Crystal record: K2ScO6Cl (Fm-3m)

K2ScO6Cl was modelled from Na2ScO6I (R-3) by replacing I by Cl, then replacing Na by K.

Method
Structure relaxed by HSE06 in our DFT code. Also run on that structure: G0W0@HSE06 (VASP). Relaxed separately: r2SCAN (our DFT code).

Computing times, on virtual CPUs of a shared AMD EPYC server
Method | k-points | One run
HSE06 (our DFT code) | 7×7×7 | 39 s on 4 CPUs
r2SCAN (our DFT code) | 7×7×7 | 23 s on 1 CPU
r2SCAN (our DFT code, second run) | 7×7×7 | 15 s on 1 CPU
SCAN+rVV10 (VASP) | 7×7×7 | not given
G0W0@HSE06 (VASP) | 4×4×4 | not given
evGW0@r2SCAN (VASP) | 4×4×4 | not given
RPA@r2SCAN (VASP) | n/a | not given
G0W0+BSE (VASP) | 6×6×6 | not given
One run is the wall time to compute the 10-atom cell from scratch, at fixed geometry with those k-points, plus any analysis of its bands, orbitals and charges, which differs between methods. The time of a method with +BSE in its name includes its semilocal bands and screening, but not the run whose gap it borrows. The RPA's time for a cell covers about twenty starts of its program, on the primitive cell and several k-meshes, which count as one run.

A machine-learned potential finds that this structure, once disturbed, distorts and gains at least 292 meV per atom. The G0W0@HSE06 gap is rough, as its basis and k-mesh aren't fully converged.

Structure
The crystal is cubic (Fm-3m). Its primitive cell in extended XYZ format, in Å:
10
Lattice="2.6851 1.5502 4.3848 -2.6851 1.5502 4.3848 0 -3.1005 4.3848" pbc="T T T"
O 0 -1.361 5.615
O 0 1.361 7.539
O -1.179 0.68 5.615
O 1.179 -0.68 7.539
O 1.179 0.68 5.615
O -1.179 -0.68 7.539
K 0 0 9.866
K 0 0 3.289
Sc 0 0 0
Cl 0 0 6.577

Properties
Band gap (eV): HSE06 gives 2.47, G0W0@HSE06 gives 3.51, r2SCAN gives 0.90
Formation energy (eV/atom): HSE06 gives −0.914, r2SCAN gives −1.102
Volume per atom (Å³): HSE06 gives 10.95, r2SCAN gives 11.08
Harmonic-mean electron mass (m_e): r2SCAN gives 0.681

The self-consistent evGW0@r2SCAN in the program VASP gives a band gap of 3.34 eV. The machine-learned potential MACE-MPA-0 disagrees on the volume per atom, giving 12.02 Å³. Excitons were added by the Bethe-Salpeter equation (G0W0+BSE, in VASP), on r2SCAN bands moved rigidly to the gap of G0W0@HSE06. In tests, such excitons' binding energies lay 10 to 90% above those of published calculations. The ions are held still. In a polar crystal their screening weakens the real binding, at times severalfold if it is well under 1 eV. The equation's k-mesh and limited bands can put its refractive index 5% off, or 10% near the absorption edge. Too narrow a borrowed gap puts the excitons too low by as much, and an index too high. In G0W0+BSE, the lowest direct exciton's binding energy is 0.65 eV and the mean refractive index at 589 nm is 2.03. The binding energy counts from the smallest direct gap, and that exciton is dark or weak.

Stability
At 0 K, PBEsol in our DFT code finds no imaginary vibration at the zone centre, though the machine-learned potential MACE-MPA-0 finds it unstable, with imaginary vibration at the zone centre (down to 340i cm⁻¹). The RPA's numerical error is about 5 meV per atom in a crystal with a clear gap and 15 in one without, or at times three times that, so it doesn't resolve smaller differences. In RPA@r2SCAN (VASP), at the HSE06 geometry, this crystal's formation energy from the elements is −1.049 eV/atom.